Ag2GaAl2 (P-3m1)

This crystal was modelled from Pd2GaAl2 (P-3m1) by replacing Pd by Ag.

Structure relaxed by r2SCAN in a DFT program. Relaxed separately: the hybrid HSE06.

Computing times, on virtual CPUs of a shared AMD EPYC server
Method | k-points | One run
r2SCAN | 10×10×7 | 39 s on 1 CPU
r2SCAN+D3(BJ) | 10×10×7 | 21 s on 1 CPU
HSE06 | 8×8×6 | 33 s on 4 CPUs
One run is the wall time to compute the 5-atom cell from scratch, at fixed geometry with those k-points, plus any analysis of its bands, orbitals and charges, which differs between methods.

A machine-learned potential finds that this structure, once disturbed, distorts and gains at least 50 meV per atom. The plasma energy is the unscreened one, from the bands' slopes on the Fermi surface, which was sampled on a fine grid of its own, and not on the k-mesh. It is not the plasmon's energy, which is shifted by transitions between bands. Among metals that have been measured, Drude fits to optical data mostly come within 10% of such values for simple and noble metals. They are up to about 40% lower for transition metals and their compounds, and lower still for strongly correlated ones. The mean over directions is a root mean square. The product ρλ of resistivity and mean free path follows from the Fermi surface alone, which was sampled on a fine grid of its own, and not on the k-mesh. It assumes one mean free path λ for all electrons, and gives neither ρ nor λ by itself. The smaller it is, the less resistivity a thin film's or wire's surfaces add. As a guide to real films it is rough: among metals that have been measured, fits to resistivity against thickness match it for some, and are larger for most, at times tenfold. The mean over directions is a harmonic one. HSE06 tends to make a metal's bands too wide and its moments too large, so a GGA is often nearer to measurement.

The crystal is trigonal (P-3m1). Its primitive cell in extended XYZ format, in Å:
5
Lattice="4.3759 0 0 -2.188 3.7896 0 0 0 5.4222" pbc="T T T"
Al 0 2.526 3.502
Al 2.188 1.263 1.92
Ga 0 0 0
Ag 0 2.526 0.938
Ag 2.188 1.263 4.484

Property | Method and value
Formation energy (eV/atom) | r2SCAN gives 0.093, HSE06 gives 0.079
Volume per atom (Å³) | r2SCAN gives 17.98, HSE06 gives 18.24
Drude plasma energy (mean over directions), in eV | r2SCAN gives 6.86
Resistivity times mean free path, ρλ (mean over directions), in 10⁻¹⁶ Ω m² | r2SCAN gives 11.0

It has no band gap in r2SCAN. It has none in HSE06 either.

At 0 K, the machine-learned potential SevenNet-l3i5 finds almost no stiffness against one strain. In r2SCAN it is unstable against its elements.